Relaxed structures: SrMg2Bi2

The amount of Sn in SrMg2Bi2 was varied, by putting it in place of one Bi atom in cells of 30, 15 and 10 atoms. In each cell the atoms and the lattice relaxed.

Sn substituting for Bi in SrMg2Bi2 (P-3m1), 8.33% Sn, relaxed in PBEsol (VASP):
{"group": "P31m", "cell": {"a": 8.289, "c": 15.748}, "sites": [["Bi", "1a", 0, 0, 0.1262], ["Bi", "2b", "1/3", "2/3", 0.1251], ["Bi", "2b", "1/3", "2/3", 0.6261], ["Bi", "3c", 0, 0.3329, 0.8749], ["Bi", "3c", 0, 0.3347, 0.3756], ["Mg", "1a", 0, 0, 0.3147], ["Mg", "1a", 0, 0, 0.8077], ["Mg", "2b", "1/3", "2/3", 0.3136], ["Mg", "2b", "1/3", "2/3", 0.813], ["Mg", "3c", 0, 0.3237, 0.6846], ["Mg", "3c", 0, 0.3337, 0.1872], ["Sn", "1a", 0, 0, 0.6232], ["Sr", "3c", 0, 0.6676, 0.9993], ["Sr", "3c", 0, 0.6704, 0.5026]]}

Sn substituting for Bi in SrMg2Bi2 (P-3m1), 16.7% Sn, relaxed in PBEsol (VASP):
{"group": "P31m", "cell": {"a": 8.265, "c": 7.904}, "sites": [["Bi", "2b", "1/3", "2/3", 0.252], ["Bi", "3c", 0, 0.3343, 0.7513], ["Mg", "1a", 0, 0, 0.6172], ["Mg", "2b", "1/3", "2/3", 0.6258], ["Mg", "3c", 0, 0.3246, 0.3723], ["Sn", "1a", 0, 0, 0.2485], ["Sr", "3c", 0, 0.6713, 0.0026]]}

Sn substituting for Bi in SrMg2Bi2 (P-3m1), 25% Sn, relaxed in PBEsol (VASP):
10
Lattice="2.3766 4.1163 0 2.3766 -4.1163 0 0 0 -15.9017" pbc="T T T"
Bi 2.377 1.372 -13.903
Mg 2.377 -1.372 -12.915
Mg 2.377 1.372 -10.922
Bi 2.377 -1.372 -9.946
Sr 0 0 -7.934
Sn 2.377 1.372 -5.951
Mg 2.377 -1.372 -4.974
Mg 2.377 1.372 -3.04
Bi 2.377 -1.372 -1.974
Sr 0 0 0.001
